Relaxed structures: FeOCl

Sheets with different numbers of (001) layers were taken from layered FeOCl, stacked as in the bulk. Each sheet stands free in vacuum, and its atoms and in-plane lattice relaxed.

FeOCl (Pmmn), spin-polarized, not the ground state, relaxed in rev-vdW-DF2 (VASP):
{"group": "Pmmn", "origin": 2, "cell": {"a": 3.256, "b": 3.726, "c": 7.765}, "sites": [["Cl", "2a", 0.25, 0.25, 0.6689], ["Fe", "2b", 0.25, 0.75, 0.1149], ["O", "2a", 0.25, 0.25, 0.0673]]}

A sheet of FeOCl (Pmmn), 1 layer, spin-polarized, not the ground state, relaxed in rev-vdW-DF2 (VASP):
6
Lattice="3.7315 0 0 0 3.2511 0 0 0 18.1369" pbc="T T F"
Cl 0 0 6.49
Fe 0 1.626 8.175
O 1.866 1.626 8.55
O 0 0 9.587
Fe 1.866 0 9.962
Cl 1.866 1.626 11.647

A sheet of FeOCl (Pmmn), 2 layers, spin-polarized, not the ground state, relaxed in rev-vdW-DF2 (VASP):
12
Lattice="3.7332 0 0 0 3.2527 0 0 0 25.896" pbc="T T F"
Cl 0 0 6.459
Fe 0 1.626 8.144
O 1.867 1.626 8.514
O 0 0 9.557
Fe 1.867 0 9.922
Cl 1.867 1.626 11.607
Cl 0 0 14.289
Fe 0 1.626 15.974
O 1.867 1.626 16.339
O 0 0 17.382
Fe 1.867 0 17.752
Cl 1.867 1.626 19.437
